Relaxed structures: CuAl7

One point defect at a time was put into CuAl7: Al vacancy (site 1 of 4); Cu vacancy; B interstitial. The perfect cell has 32 atoms. Its lattice was held, and the atoms relaxed.

A neutral Al vacancy (site 1 of 4) in CuAl7 (Pmmm), 32-atom cell, relaxed in PBEsol (VASP):
{"group": "Fmm2", "cell": {"a": 7.783, "b": 11.264, "c": 22.598}, "sites": [["Al", "4a", 0, 0, 0.0333], ["Al", "4a", 0, 0, 0.1846], ["Al", "4a", 0, 0, 0.3152], ["Al", "4a", 0, 0, 0.443], ["Al", "4a", 0, 0, 0.5596], ["Al", "4a", 0, 0, 0.6861], ["Al", "4a", 0, 0, 0.8174], ["Al", "8c", 0, 0.2397, 0.9431], ["Al", "8c", 0, 0.2489, 0.0589], ["Al", "8c", 0, 0.2489, 0.3171], ["Al", "8c", 0, 0.2492, 0.6849], ["Al", "16e", 0.2448, 0.1228, 0.1198], ["Al", "16e", 0.2474, 0.1224, 0.8819], ["Al", "16e", 0.25, 0.1255, 0.2506], ["Cu", "16e", 0.2409, 0.1289, 0.5006]]}

A neutral Cu vacancy in CuAl7 (Pmmm), 32-atom cell, relaxed in PBEsol (VASP):
{"group": "Fmmm", "cell": {"a": 7.783, "b": 11.264, "c": 22.598}, "sites": [["Al", "8c", 0, 0.25, 0.25], ["Al", "8i", 0, 0, 0.1211], ["Al", "8i", 0, 0, 0.249], ["Al", "8i", 0, 0, 0.378], ["Al", "16m", 0, 0.2499, 0.3805], ["Al", "32p", 0.2483, 0.1243, 0.0583], ["Al", "32p", 0.2492, 0.1254, 0.3146], ["Cu", "4b", 0, 0, 0.5], ["Cu", "8h", 0, 0.2497, 0]]}

A neutral B interstitial in CuAl7 (Pmmm), 32-atom cell, relaxed in PBEsol (VASP):
{"group": "Fmm2", "cell": {"a": 7.783, "b": 11.264, "c": 22.598}, "sites": [["Al", "8b", 0.25, 0.25, 0.0667], ["Al", "8b", 0.25, 0.25, 0.1917], ["Al", "8b", 0.25, 0.25, 0.3073], ["Al", "8b", 0.25, 0.25, 0.4356], ["Al", "8c", 0, 0.1245, 0.6307], ["Al", "8c", 0, 0.1262, 0.1289], ["Al", "8c", 0, 0.1276, 0.0021], ["Al", "8c", 0, 0.1279, 0.5046], ["Al", "8c", 0, 0.1287, 0.8704], ["Al", "8c", 0, 0.1299, 0.3649], ["Al", "8d", 0.2289, 0, 0.9356], ["Al", "8d", 0.2417, 0, 0.8062], ["Al", "8d", 0.2467, 0, 0.0675], ["Al", "8d", 0.249, 0, 0.6907], ["B", "4a", 0, 0, 0.4334], ["Cu", "8c", 0, 0.1215, 0.2472], ["Cu", "8c", 0, 0.1281, 0.7511]]}
